Crystal record: Au2Sn2Te3 (Cmce)

Au2Sn2Te3 was built from Ag2Sn2Te3 (P21/c) by replacing Ag by Au.

The geometry is from PBEsol (VASP, 520 eV cutoff) under symmetry constraints. Single-point runs followed with r2SCAN (VASP).

Computing times, on virtual CPUs of a shared Intel Xeon server
Method | k-points | One run
PBEsol (VASP) | 6×4×6 | 2.3 min on 8 CPUs
r2SCAN (VASP) | 6×4×6 | 3.4 min on 8 CPUs
HSE06 (VASP) | 4×2×3 | 30 min on 16 CPUs
One run is the wall time to compute the 14-atom cell from scratch, at fixed geometry with those k-points, plus any analysis of its bands, orbitals and charges, which differs between methods.

An atom moved by 1.0 Å as the cell relaxed, so its bonds may not be those that it was built with. The density of states is a broadened average over interpolated bands, and can be 20% or more from the value at the Fermi level itself.

The crystal is orthorhombic (Cmce). Its primitive cell in extended XYZ format, in Å:
14
Lattice="6.6457 0 -0.5125 0 9.0765 0 -3.967 0 6.616" pbc="T T T"
Au 2.341 1.106 1.404
Au 0.338 7.971 4.7
Au 2.321 5.644 1.392
Au 0.358 3.432 4.712
Sn -2.215 6.807 5.418
Sn 4.894 2.269 0.686
Sn 2.91 2.269 3.994
Sn -0.232 6.807 2.11
Te 0 0 0
Te -1.983 4.538 3.308
Te -0.815 1.161 4.008
Te 3.494 7.915 2.095
Te 1.51 5.699 5.403
Te 1.168 3.377 0.7

Method | Formation energy (eV/atom) | Volume per atom (Å³) | Density of states within 0.4 eV of E_F (states/eV per atom)
PBEsol | −0.146 | 27.19 | 0.23
r2SCAN | n/a | n/a | 0.19

It has no band gap in PBEsol. The machine-learned potential PET-OMat-S has no result, as it relaxes the parent to another structure.